Computed properties of NaEuTl2 (P4/mmm)

The starting structure is that of SrTl (Pm-3m), with Sr replaced by equal parts of Na and Eu in one ordered arrangement.

VASP relaxed the cell in PBE, with PBE PAW potentials (Na_pv, Eu, Tl_d), a 500 eV cutoff, Gaussian smearing of 0.1 eV. That geometry also served for LAK (VASP). A copy was also relaxed with the machine-learned potential SevenNet-l3i5.

Computing times, on virtual CPUs of a shared server
Method | k-points | One run
PBE (VASP) | 9×9×5 | 2.3 min on 6 CPUs
LAK (VASP) | 9×9×5 | 19 min on 4 CPUs
SevenNet-l3i5 | n/a | under 1 s on 1 CPU
One run is the wall time to compute the 4-atom cell from scratch, at fixed geometry with those k-points, plus any analysis of its bands, orbitals and charges, which differs between methods.

The density of states is a broadened average over interpolated bands, and can be 20% or more from the value at the Fermi level itself. PBE: Without U the 4f levels lie too near the Fermi level. LAK: Without U the 4f levels lie too near the Fermi level. The Fermi velocity is from interpolated bands, which at times puts it 10 to 20% too low. Bulk NaEuTl2 was computed with parallel spins. At its relaxed geometry under PBE, one antiparallel start ends within 15 meV per magnetic atom, so the true order is left open.

The crystal is tetragonal (P4/mmm). Its primitive cell in extended XYZ format, in Å:
4
Lattice="3.9049 0 0 0 3.9049 0 0 0 7.7631" pbc="T T T"
Na 0 0 3.882
Eu 0 0 0
Tl 1.952 1.952 2.095
Tl 1.952 1.952 5.668

Formation energy (eV/atom): PBE gives −0.256, SevenNet-l3i5 gives −0.268
Spin moment per atom (μB): PBE gives 1.78, LAK gives 1.90
Volume per atom (Å³): PBE gives 29.59, SevenNet-l3i5 gives 29.88
Bulk modulus (GPa): SevenNet-l3i5 gives 23
Density of states at E_F (states/eV per atom): PBE gives 0.85, LAK gives 0.60
Mean Fermi velocity (10⁵ m/s): PBE gives 4.0, LAK gives 5.5

It has no band gap in PBE, and the states at the Fermi level are mainly Eu f. With 12×12×6 k-points in place of 9×9×5, PBE gives a mean Fermi velocity of 5.1 × 10⁵ m/s.

At 0 K, SevenNet-l3i5 finds no imaginary vibration in a supercell of 16 atoms.